Relaxed structures: Zn2STe

The S and Te atoms of Zn2STe were arranged in different patterns on the sites that they share. All patterns used one cell of 16 atoms with 8 of these sites, and the atoms and the lattice relaxed.

Zn2STe (P3m1), P3m1 order with 25% unlike pairs, relaxed in PBE (GPAW):
{"group": "P3m1", "cell": {"a": 4.111, "c": 13.43}, "sites": [["S", "1a", 0, 0, 0.9263], ["S", "1b", "1/3", "2/3", 0.7001], ["Te", "1b", "1/3", "2/3", 0.1737], ["Te", "1c", "2/3", "1/3", 0.4476], ["Zn", "1a", 0, 0, 0.7503], ["Zn", "1b", "1/3", "2/3", 0.5254], ["Zn", "1b", "1/3", "2/3", 0.9757], ["Zn", "1c", "2/3", "1/3", 0.2509]]}

Zn2STe (P63mc), P3m1 order with 50% unlike pairs, relaxed in PBE (GPAW):
{"group": "P6_3mc", "cell": {"a": 4.108, "c": 13.456}, "sites": [["S", "2b", "1/3", "2/3", 0.0617], ["Te", "2a", 0, 0, 0.3146], ["Zn", "2a", 0, 0, 0.0122], ["Zn", "2b", "1/3", "2/3", 0.2365]]}

Zn2STe (P3m1), P3m1 order with 38% unlike pairs, relaxed in PBE (GPAW):
{"group": "P3m1", "cell": {"a": 4.108, "c": 26.903}, "sites": [["S", "1a", 0, 0, 0.4753], ["S", "1b", "1/3", "2/3", 0.5878], ["S", "1b", "1/3", "2/3", 0.8379], ["S", "1c", "2/3", "1/3", 0.2252], ["Te", "1a", 0, 0, 0.9619], ["Te", "1b", "1/3", "2/3", 0.0986], ["Te", "1b", "1/3", "2/3", 0.3488], ["Te", "1c", "2/3", "1/3", 0.7117], ["Zn", "1a", 0, 0, 0.3879], ["Zn", "1a", 0, 0, 0.8628], ["Zn", "1b", "1/3", "2/3", 0.0007], ["Zn", "1b", "1/3", "2/3", 0.2501], ["Zn", "1b", "1/3", "2/3", 0.5001], ["Zn", "1b", "1/3", "2/3", 0.7507], ["Zn", "1c", "2/3", "1/3", 0.1378], ["Zn", "1c", "2/3", "1/3", 0.6128]]}

Zn2STe (P3m1), P3m1 order with 12% unlike pairs, relaxed in PBE (GPAW):
{"group": "P3m1", "cell": {"a": 4.109, "c": 26.869}, "sites": [["S", "1a", 0, 0, 0.4875], ["S", "1b", "1/3", "2/3", 0.6001], ["S", "1b", "1/3", "2/3", 0.8257], ["S", "1c", "2/3", "1/3", 0.7132], ["Te", "1a", 0, 0, 0.9498], ["Te", "1b", "1/3", "2/3", 0.0867], ["Te", "1b", "1/3", "2/3", 0.3607], ["Te", "1c", "2/3", "1/3", 0.2239], ["Zn", "1a", 0, 0, 0.3999], ["Zn", "1a", 0, 0, 0.8506], ["Zn", "1b", "1/3", "2/3", 0.2626], ["Zn", "1b", "1/3", "2/3", 0.5123], ["Zn", "1b", "1/3", "2/3", 0.7378], ["Zn", "1b", "1/3", "2/3", 0.9886], ["Zn", "1c", "2/3", "1/3", 0.1255], ["Zn", "1c", "2/3", "1/3", 0.6253]]}
